Relaxed structures: Mn3Si

One point defect at a time was put into Mn3Si: Mn vacancy (next to 4 Mn and 4 Si); Mn vacancy (next to 8 Mn). The perfect cell has 32 atoms. Its lattice was held, and the atoms relaxed.

A neutral Mn vacancy (next to 4 Mn and 4 Si) in Mn3Si (Fm-3m), 32-atom cell, spin-polarized, relaxed in PBE (VASP) (doubtful):
{"group": "F-43m", "cell": {"a": 11.284}, "sites": [["Mn", "4b", 0, 0, 0.5], ["Mn", "4c", 0.25, 0.25, 0.25], ["Mn", "4d", 0.25, 0.25, 0.75], ["Mn", "16e", 0.1153, 0.1153, 0.8847], ["Mn", "16e", 0.1263, 0.1263, 0.3737], ["Mn", "24f", 0, 0, 0.2529], ["Mn", "24g", 0.0008, 0.25, 0.75], ["Si", "16e", 0.1225, 0.1225, 0.1225], ["Si", "16e", 0.1255, 0.1255, 0.6255]]}

A neutral Mn vacancy (next to 8 Mn) in Mn3Si (Fm-3m), 32-atom cell, spin-polarized, relaxed in PBE (VASP):
{"group": "Fm-3m", "cell": {"a": 11.284}, "sites": [["Mn", "4a", 0, 0, 0], ["Mn", "24d", 0, 0.25, 0.25], ["Mn", "32f", 0.1199, 0.1199, 0.3801], ["Mn", "32f", 0.1262, 0.1262, 0.1262], ["Si", "8c", 0.25, 0.25, 0.25], ["Si", "24e", 0, 0, 0.2459]]}
